Relaxed structures: Ti3Co4Zn

In Ti3Co4Zn, one Ti atom in 12 (14-fold site) was replaced by Mn, Nb or Hf. All runs used one cell of 32 atoms, in which the atoms and the lattice relaxed.

Ti3Co4Zn (R-3m), spin-polarized, relaxed in PBEsol:
{"group": "R-3m", "cell": {"a": 4.103, "c": 20.158}, "sites": [["Co", "6c", 0, 0, 0.1207], ["Co", "6c", 0, 0, 0.372], ["Ti", "3a", 0, 0, 0], ["Ti", "6c", 0, 0, 0.2445], ["Zn", "3b", 0, 0, 0.5]]}

Mn substituting for Ti (14-fold site) in Ti3Co4Zn (R-3m), 1 in 12, spin-polarized, relaxed in r2SCAN (doubtful):
{"group": "R3m", "cell": {"a": 8.282, "c": 20.326}, "sites": [["Co", "3a", 0, 0, 0.122], ["Co", "3a", 0, 0, 0.3726], ["Co", "3a", 0, 0, 0.6257], ["Co", "3a", 0, 0, 0.8761], ["Co", "9b", 0.0008, 0.5004, 0.8793], ["Co", "9b", 0.1675, 0.3351, 0.706], ["Co", "9b", 0.1675, 0.3351, 0.9612], ["Co", "9b", 0.1676, 0.3352, 0.455], ["Mn", "3a", 0, 0, 0.7521], ["Ti", "3a", 0, 0, 0.245], ["Ti", "3a", 0, 0, 0.9996], ["Ti", "9b", 0.1668, 0.3335, 0.0891], ["Ti", "9b", 0.1676, 0.3352, 0.5777], ["Ti", "9b", 0.1687, 0.3374, 0.3345], ["Zn", "3a", 0, 0, 0.4995], ["Zn", "9b", 0.0013, 0.5006, 0.4997]]}

Mn substituting for Ti (14-fold site) in Ti3Co4Zn (R-3m), 1 in 12, spin-polarized, relaxed in PBEsol:
{"group": "R3m", "cell": {"a": 8.187, "c": 20.098}, "sites": [["Co", "3a", 0, 0, 0.1218], ["Co", "3a", 0, 0, 0.3725], ["Co", "3a", 0, 0, 0.6251], ["Co", "3a", 0, 0, 0.8755], ["Co", "9b", 0.001, 0.5005, 0.88], ["Co", "9b", 0.1676, 0.3352, 0.9616], ["Co", "9b", 0.1679, 0.3358, 0.7056], ["Co", "9b", 0.1683, 0.3366, 0.4545], ["Mn", "3a", 0, 0, 0.7515], ["Ti", "3a", 0, 0, 0.2455], ["Ti", "3a", 0, 0, 0.9995], ["Ti", "9b", 0.1669, 0.3338, 0.0892], ["Ti", "9b", 0.1675, 0.3351, 0.5778], ["Ti", "9b", 0.1693, 0.3387, 0.3347], ["Zn", "3a", 0, 0, 0.4993], ["Zn", "9b", 0.0007, 0.5004, 0.4997]]}

Nb substituting for Ti (14-fold site) in Ti3Co4Zn (R-3m), 1 in 12, spin-polarized, relaxed in r2SCAN:
{"group": "R3m", "cell": {"a": 8.326, "c": 20.458}, "sites": [["Co", "3a", 0, 0, 0.1203], ["Co", "3a", 0, 0, 0.3721], ["Co", "3a", 0, 0, 0.6275], ["Co", "3a", 0, 0, 0.8786], ["Co", "9b", 0.0005, 0.5002, 0.6279], ["Co", "9b", 0.0005, 0.5003, 0.1215], ["Co", "9b", 0.1669, 0.3339, 0.7058], ["Co", "9b", 0.1677, 0.3353, 0.2119], ["Nb", "3a", 0, 0, 0.2443], ["Ti", "3a", 0, 0, 0.7557], ["Ti", "3a", 0, 0, 0.9998], ["Ti", "9b", 0.1667, 0.3335, 0.0886], ["Ti", "9b", 0.1668, 0.3335, 0.578], ["Ti", "9b", 0.1681, 0.3361, 0.334], ["Zn", "3a", 0, 0, 0.4998], ["Zn", "9b", 0.0014, 0.5007, 0.4995]]}

Nb substituting for Ti (14-fold site) in Ti3Co4Zn (R-3m), 1 in 12, spin-polarized, relaxed in PBEsol:
{"group": "R3m", "cell": {"a": 8.231, "c": 20.214}, "sites": [["Co", "3a", 0, 0, 0.1206], ["Co", "3a", 0, 0, 0.3722], ["Co", "3a", 0, 0, 0.6284], ["Co", "3a", 0, 0, 0.8807], ["Co", "9b", 0.0004, 0.5002, 0.6279], ["Co", "9b", 0.0028, 0.5014, 0.1208], ["Co", "9b", 0.1669, 0.3339, 0.2125], ["Co", "9b", 0.167, 0.3339, 0.7049], ["Nb", "3a", 0, 0, 0.7558], ["Ti", "3a", 0, 0, 0.0002], ["Ti", "3a", 0, 0, 0.2441], ["Ti", "9b", 0.0004, 0.5002, 0.7553], ["Ti", "9b", 0.0004, 0.5002, 0.2448], ["Ti", "9b", 0.0032, 0.5016, 0.9993], ["Zn", "3a", 0, 0, 0.5003], ["Zn", "9b", 0.1673, 0.3346, 0.8337]]}

Hf substituting for Ti (14-fold site) in Ti3Co4Zn (R-3m), 1 in 12, spin-polarized, relaxed in r2SCAN:
{"group": "R3m", "cell": {"a": 8.339, "c": 20.488}, "sites": [["Co", "3a", 0, 0, 0.1179], ["Co", "3a", 0, 0, 0.3737], ["Co", "3a", 0, 0, 0.6278], ["Co", "3a", 0, 0, 0.8787], ["Co", "9b", 0.0006, 0.5003, 0.3726], ["Co", "9b", 0.0006, 0.5003, 0.1217], ["Co", "9b", 0.0044, 0.5022, 0.6284], ["Co", "9b", 0.1711, 0.3423, 0.2113], ["Hf", "3a", 0, 0, 0.244], ["Ti", "3a", 0, 0, 0.7557], ["Ti", "3a", 0, 0, 0], ["Ti", "9b", 0.1667, 0.3334, 0.0887], ["Ti", "9b", 0.1668, 0.3336, 0.5782], ["Ti", "9b", 0.1679, 0.3358, 0.334], ["Zn", "3a", 0, 0, 0.4995], ["Zn", "9b", 0.002, 0.501, 0.4994]]}

Hf substituting for Ti (14-fold site) in Ti3Co4Zn (R-3m), 1 in 12, spin-polarized, relaxed in PBEsol:
{"group": "R3m", "cell": {"a": 8.244, "c": 20.241}, "sites": [["Co", "3a", 0, 0, 0.1169], ["Co", "3a", 0, 0, 0.3733], ["Co", "3a", 0, 0, 0.6283], ["Co", "3a", 0, 0, 0.8794], ["Co", "9b", 0.0006, 0.5003, 0.121], ["Co", "9b", 0.0012, 0.5006, 0.3722], ["Co", "9b", 0.0049, 0.5024, 0.6289], ["Co", "9b", 0.1718, 0.3436, 0.2121], ["Hf", "3a", 0, 0, 0.2438], ["Ti", "3a", 0, 0, 0.7558], ["Ti", "3a", 0, 0, 0.9999], ["Ti", "9b", 0.1667, 0.3335, 0.0887], ["Ti", "9b", 0.1669, 0.3338, 0.5782], ["Ti", "9b", 0.168, 0.336, 0.334], ["Zn", "3a", 0, 0, 0.4993], ["Zn", "9b", 0.002, 0.501, 0.4994]]}
